Crystal record: Mg2SnSiN4 (Pc)

Mg2SnSiN4 was built from Mg2GeSiN4 (Pc; itself made from MgSiN2 by substitution) by replacing Ge by Sn.

How was it computed?
We optimised the atoms and lattice with plane-wave PBEsol in our DFT code, keeping the symmetry. We then ran the hybrid HSE06@PBE (GPAW) on the result. For comparison we relaxed it with the machine-learned potential PET-MAD-S 1.6.

Computing times, on virtual CPUs of a shared Intel Xeon (Granite Rapids) server
Method | k-points | One run
PBEsol (our DFT code) | 5×4×4 | not given
GLLB-SC (GPAW) | 5×4×4 | 4.2 min on 4 CPUs
HSE06@PBE (GPAW) | 3×2×3 | 5.2 min on 4 CPUs
PET-MAD-S 1.6 | n/a | under 1 s on 1 CPU
One run is the wall time to compute the 16-atom cell from scratch, at fixed geometry with those k-points, plus any analysis of its bands, orbitals and charges, which differs between methods.

What does the calculation predict?
Band gap (eV): PBEsol gives 2.21, HSE06@PBE gives 3.53
Formation energy (eV/atom): PBEsol gives −0.809, PET-MAD-S 1.6 gives −0.905
Volume per atom (Å³): PBEsol gives 12.23, PET-MAD-S 1.6 gives 12.25
Bulk modulus (GPa): PBEsol gives 148, PET-MAD-S 1.6 gives 148
Harmonic-mean electron mass (m_e): PBEsol gives 0.260
Shear modulus (GPa): PBEsol gives 77, PET-MAD-S 1.6 gives 84

In PBEsol the gap is nearly direct; the valence edge is mainly N p.

What is known of its stability?
At 0 K, PBEsol finds no imaginary vibration at the zone centre.

Where are the atoms?
The crystal is monoclinic (Pc). Its primitive cell in extended XYZ format, in Å:
16
Lattice="5.2419 0 0 0 6.7352 0 0 0 5.5442" pbc="T T T"
N 2.054 5.872 3.202
N 4.695 3.94 2.138
N 4.694 2.796 4.91
N 2.054 0.864 0.429
N 1.739 2.549 3.216
N 1.739 4.186 0.444
N 4.67 5.682 5.31
N 4.67 1.053 2.538
Mg 5.203 5.803 3.207
Mg 2.588 2.595 5.058
Mg 2.588 4.14 2.286
Mg 5.203 0.932 0.434
Si 5.237 4.14 0.432
Si 5.237 2.595 3.204
Sn 2.604 5.817 5.158
Sn 2.604 0.918 2.386